Relaxed structures: Mo2ReS4Se2

Hydrostatic pressure was applied to Mo2ReS4Se2. The atoms and the lattice relaxed at each pressure.

Mo2ReS4Se2 (Cm), at 1 GPa, relaxed in r2SCAN+D3(BJ) (VASP):
{"group": "Cm", "cell": {"a": 12.42, "b": 3.214, "c": 9.597, "beta": 120.56}, "sites": [["Mo", "2a", 0.1738, 0.5, 0.3474], ["Mo", "2a", 0.3325, 0, 0.665], ["Re", "2a", 0.493, 0.5, 0.9886], ["S", "2a", 0.0527, 0.5, 0.8582], ["S", "2a", 0.1672, 0.5, 0.5906], ["S", "2a", 0.3324, 0, 0.9148], ["S", "2a", 0.3937, 0.5, 0.5307], ["Se", "2a", 0.2258, 0, 0.1869], ["Se", "2a", 0.4929, 0.5, 0.2519]]}

Mo2ReS4Se2 (Cm), at 1 GPa, relaxed in rev-vdW-DF2 (VASP):
{"group": "Cm", "cell": {"a": 12.499, "b": 3.189, "c": 9.579, "beta": 121.03}, "sites": [["Mo", "2a", 0.1731, 0.5, 0.3463], ["Mo", "2a", 0.3324, 0, 0.6647], ["Re", "2a", 0.4938, 0.5, 0.99], ["S", "2a", 0.0546, 0.5, 0.8574], ["S", "2a", 0.1656, 0.5, 0.5907], ["S", "2a", 0.3304, 0, 0.9152], ["S", "2a", 0.3947, 0.5, 0.5294], ["Se", "2a", 0.2284, 0, 0.1867], ["Se", "2a", 0.4909, 0.5, 0.2535]]}

Mo2ReS4Se2 (Cm), at 2 GPa, relaxed in r2SCAN+D3(BJ) (VASP):
{"group": "Cm", "cell": {"a": 12.291, "b": 3.199, "c": 9.536, "beta": 120.32}, "sites": [["Mo", "2a", 0.1739, 0.5, 0.3475], ["Mo", "2a", 0.3326, 0, 0.665], ["Re", "2a", 0.4929, 0.5, 0.9886], ["S", "2a", 0.0544, 0.5, 0.8578], ["S", "2a", 0.1656, 0.5, 0.5909], ["S", "2a", 0.3305, 0, 0.9149], ["S", "2a", 0.3954, 0.5, 0.5304], ["Se", "2a", 0.2272, 0, 0.1864], ["Se", "2a", 0.4916, 0.5, 0.2525]]}

Mo2ReS4Se2 (Cm), at 2 GPa, relaxed in rev-vdW-DF2 (VASP):
{"group": "Cm", "cell": {"a": 12.374, "b": 3.177, "c": 9.519, "beta": 120.81}, "sites": [["Mo", "2a", 0.1728, 0.5, 0.3458], ["Mo", "2a", 0.3324, 0, 0.6647], ["Re", "2a", 0.4939, 0.5, 0.9905], ["S", "2a", 0.0562, 0.5, 0.8573], ["S", "2a", 0.1641, 0.5, 0.5907], ["S", "2a", 0.3288, 0, 0.9155], ["S", "2a", 0.3961, 0.5, 0.529], ["Se", "2a", 0.23, 0, 0.1864], ["Se", "2a", 0.4895, 0.5, 0.2542]]}

Mo2ReS4Se2 (Cm), at 4 GPa, relaxed in r2SCAN+D3(BJ) (VASP):
{"group": "Cm", "cell": {"a": 12.101, "b": 3.174, "c": 9.441, "beta": 120.0}, "sites": [["Mo", "2a", 0.1739, 0.5, 0.3474], ["Mo", "2a", 0.3325, 0, 0.6648], ["Re", "2a", 0.493, 0.5, 0.989], ["S", "2a", 0.0568, 0.5, 0.8574], ["S", "2a", 0.1632, 0.5, 0.5912], ["S", "2a", 0.3277, 0, 0.915], ["S", "2a", 0.3979, 0.5, 0.5297], ["Se", "2a", 0.2295, 0, 0.1859], ["Se", "2a", 0.4895, 0.5, 0.2535]]}

Mo2ReS4Se2 (Cm), at 4 GPa, relaxed in rev-vdW-DF2 (VASP):
{"group": "Cm", "cell": {"a": 12.191, "b": 3.156, "c": 9.42, "beta": 120.57}, "sites": [["Mo", "2a", 0.1722, 0.5, 0.3446], ["Mo", "2a", 0.3325, 0, 0.6648], ["Re", "2a", 0.4943, 0.5, 0.9913], ["S", "2a", 0.0588, 0.5, 0.8571], ["S", "2a", 0.1619, 0.5, 0.5908], ["S", "2a", 0.3264, 0, 0.916], ["S", "2a", 0.3981, 0.5, 0.5283], ["Se", "2a", 0.2326, 0, 0.1859], ["Se", "2a", 0.4873, 0.5, 0.2552]]}
